Relaxed structures: VGa

Biaxial strain was applied to VGa in the (001) plane. Positive strain is tensile. The atoms and the rest of the lattice relaxed, so that the only stress is the imposed one.

VGa (Cmcm), relaxed in r2SCAN (our DFT code):
{"group": "Cmcm", "cell": {"a": 2.693, "b": 10.043, "c": 4.116}, "sites": [["Ga", "4c", 0, 0.4268, 0.25], ["V", "4c", 0, 0.1751, 0.25]]}

VGa (Cmcm), relaxed in GAM (VASP):
{"group": "Cmcm", "cell": {"a": 2.706, "b": 10.022, "c": 4.185}, "sites": [["Ga", "4c", 0, 0.4271, 0.75], ["V", "4c", 0, 0.1738, 0.75]]}

VGa (Cmcm), relaxed in r2SCAN+SOC (our DFT code):
{"group": "Cmcm", "cell": {"a": 2.693, "b": 10.042, "c": 4.116}, "sites": [["Ga", "4c", 0, 0.4268, 0.75], ["V", "4c", 0, 0.1751, 0.75]]}

VGa (Cmcm), -1.5% biaxial strain in the (001) plane, relaxed in r2SCAN (our DFT code):
{"group": "Cmcm", "cell": {"a": 2.653, "b": 9.892, "c": 4.178}, "sites": [["Ga", "4c", 0, 0.4273, 0.75], ["V", "4c", 0, 0.1745, 0.75]]}

VGa (Cmcm), -1.5% biaxial strain in the (001) plane, relaxed in PBEsol (our DFT code):
{"group": "Cmcm", "cell": {"a": 2.644, "b": 9.79, "c": 4.172}, "sites": [["Ga", "4c", 0, 0.4265, 0.25], ["V", "4c", 0, 0.1733, 0.25]]}

VGa (Cmcm), -1.5% biaxial strain in the (001) plane, relaxed in LDA (GPAW):
{"group": "Cmcm", "cell": {"a": 2.631, "b": 9.712, "c": 4.142}, "sites": [["Ga", "4c", 0, 0.4254, 0.25], ["V", "4c", 0, 0.1727, 0.25]]}

VGa (Cmcm), -1.5% biaxial strain in the (001) plane, relaxed in r2SCAN+SOC (our DFT code):
{"group": "Cmcm", "cell": {"a": 2.653, "b": 9.891, "c": 4.178}, "sites": [["Ga", "4c", 0, 0.4273, 0.75], ["V", "4c", 0, 0.1745, 0.75]]}

VGa (Cmcm), -1.5% biaxial strain in the (001) plane, relaxed in HSE06 (our DFT code):
{"group": "Cmcm", "cell": {"a": 2.618, "b": 10.075, "c": 4.145}, "sites": [["Ga", "4c", 0, 0.4279, 0.25], ["V", "4c", 0, 0.1778, 0.25]]}

VGa (Cmcm), -0.75% biaxial strain in the (001) plane, relaxed in r2SCAN (our DFT code):
{"group": "Cmcm", "cell": {"a": 2.673, "b": 9.967, "c": 4.147}, "sites": [["Ga", "4c", 0, 0.4271, 0.25], ["V", "4c", 0, 0.1748, 0.25]]}

VGa (Cmcm), -0.75% biaxial strain in the (001) plane, relaxed in PBEsol (our DFT code):
{"group": "Cmcm", "cell": {"a": 2.664, "b": 9.864, "c": 4.143}, "sites": [["Ga", "4c", 0, 0.4264, 0.75], ["V", "4c", 0, 0.1737, 0.75]]}

VGa (Cmcm), -0.75% biaxial strain in the (001) plane, relaxed in LDA (GPAW):
{"group": "Cmcm", "cell": {"a": 2.651, "b": 9.786, "c": 4.112}, "sites": [["Ga", "4c", 0, 0.4253, 0.25], ["V", "4c", 0, 0.1732, 0.25]]}

VGa (Cmcm), -0.75% biaxial strain in the (001) plane, relaxed in r2SCAN+SOC (our DFT code):
{"group": "Cmcm", "cell": {"a": 2.673, "b": 9.967, "c": 4.147}, "sites": [["Ga", "4c", 0, 0.4271, 0.25], ["V", "4c", 0, 0.1748, 0.25]]}

VGa (Cmcm), -0.75% biaxial strain in the (001) plane, relaxed in HSE06 (our DFT code):
{"group": "Cmcm", "cell": {"a": 2.638, "b": 10.151, "c": 4.115}, "sites": [["Ga", "4c", 0, 0.4275, 0.25], ["V", "4c", 0, 0.1779, 0.25]]}

VGa (Cmcm), +0.75% biaxial strain in the (001) plane, relaxed in r2SCAN (our DFT code):
{"group": "Cmcm", "cell": {"a": 2.713, "b": 10.118, "c": 4.085}, "sites": [["Ga", "4c", 0, 0.4265, 0.75], ["V", "4c", 0, 0.1754, 0.75]]}

VGa (Cmcm), +0.75% biaxial strain in the (001) plane, relaxed in PBEsol (our DFT code):
{"group": "Cmcm", "cell": {"a": 2.704, "b": 10.013, "c": 4.082}, "sites": [["Ga", "4c", 0, 0.426, 0.25], ["V", "4c", 0, 0.1745, 0.25]]}

VGa (Cmcm), +0.75% biaxial strain in the (001) plane, relaxed in LDA (GPAW):
{"group": "Cmcm", "cell": {"a": 2.691, "b": 9.934, "c": 4.049}, "sites": [["Ga", "4c", 0, 0.4249, 0.75], ["V", "4c", 0, 0.1741, 0.75]]}

VGa (Cmcm), +0.75% biaxial strain in the (001) plane, relaxed in r2SCAN+SOC (our DFT code):
{"group": "Cmcm", "cell": {"a": 2.713, "b": 10.117, "c": 4.085}, "sites": [["Ga", "4c", 0, 0.4265, 0.75], ["V", "4c", 0, 0.1754, 0.75]]}

VGa (Cmcm), +0.75% biaxial strain in the (001) plane, relaxed in HSE06 (our DFT code):
{"group": "Cmcm", "cell": {"a": 2.678, "b": 10.305, "c": 4.058}, "sites": [["Ga", "4c", 0, 0.4265, 0.75], ["V", "4c", 0, 0.178, 0.75]]}

VGa (Cmcm), +1.5% biaxial strain in the (001) plane, relaxed in r2SCAN (our DFT code):
{"group": "Cmcm", "cell": {"a": 2.733, "b": 10.193, "c": 4.053}, "sites": [["Ga", "4c", 0, 0.4262, 0.25], ["V", "4c", 0, 0.1756, 0.25]]}

VGa (Cmcm), +1.5% biaxial strain in the (001) plane, relaxed in PBEsol (our DFT code):
{"group": "Cmcm", "cell": {"a": 2.724, "b": 10.088, "c": 4.049}, "sites": [["Ga", "4c", 0, 0.4257, 0.25], ["V", "4c", 0, 0.1749, 0.25]]}

VGa (Cmcm), +1.5% biaxial strain in the (001) plane, relaxed in LDA (GPAW):
{"group": "Cmcm", "cell": {"a": 2.712, "b": 10.008, "c": 4.014}, "sites": [["Ga", "4c", 0, 0.4247, 0.75], ["V", "4c", 0, 0.1745, 0.75]]}

VGa (Cmcm), +1.5% biaxial strain in the (001) plane, relaxed in GAM (VASP):
{"group": "Cmcm", "cell": {"a": 2.747, "b": 10.172, "c": 4.137}, "sites": [["Ga", "4c", 0, 0.4266, 0.25], ["V", "4c", 0, 0.1743, 0.25]]}

VGa (Cmcm), +1.5% biaxial strain in the (001) plane, relaxed in r2SCAN+SOC (our DFT code):
{"group": "Cmcm", "cell": {"a": 2.734, "b": 10.193, "c": 4.053}, "sites": [["Ga", "4c", 0, 0.4262, 0.75], ["V", "4c", 0, 0.1756, 0.75]]}

VGa (Cmcm), +1.5% biaxial strain in the (001) plane, relaxed in HSE06 (our DFT code):
{"group": "Cmcm", "cell": {"a": 2.698, "b": 10.382, "c": 4.033}, "sites": [["Ga", "4c", 0, 0.4262, 0.25], ["V", "4c", 0, 0.1781, 0.25]]}

VGa (Cmcm), +1.5% biaxial strain in the (001) plane, other dimensions held, relaxed in r2SCAN (our DFT code):
{"group": "Cmcm", "cell": {"a": 2.733, "b": 10.193, "c": 4.116}, "sites": [["Ga", "4c", 0, 0.4262, 0.25], ["V", "4c", 0, 0.1755, 0.25]]}

VGa (Cmcm), +1.5% biaxial strain in the (001) plane, other dimensions held, relaxed in PBEsol (our DFT code):
{"group": "Cmcm", "cell": {"a": 2.724, "b": 10.088, "c": 4.113}, "sites": [["Ga", "4c", 0, 0.4257, 0.25], ["V", "4c", 0, 0.1746, 0.25]]}

VGa (Cmcm), +1.5% biaxial strain in the (001) plane, other dimensions held, relaxed in LDA (GPAW):
{"group": "Cmcm", "cell": {"a": 2.712, "b": 10.008, "c": 4.082}, "sites": [["Ga", "4c", 0, 0.4246, 0.75], ["V", "4c", 0, 0.1741, 0.75]]}

VGa (Cmcm), +1.5% biaxial strain in the (001) plane, other dimensions held, relaxed in r2SCAN+SOC (our DFT code):
{"group": "Cmcm", "cell": {"a": 2.734, "b": 10.193, "c": 4.116}, "sites": [["Ga", "4c", 0, 0.4262, 0.75], ["V", "4c", 0, 0.1754, 0.75]]}

VGa (Cmcm), +1.5% biaxial strain in the (001) plane, other dimensions held, relaxed in HSE06 (our DFT code):
{"group": "Cmcm", "cell": {"a": 2.698, "b": 10.382, "c": 4.087}, "sites": [["Ga", "4c", 0, 0.4262, 0.25], ["V", "4c", 0, 0.1781, 0.25]]}
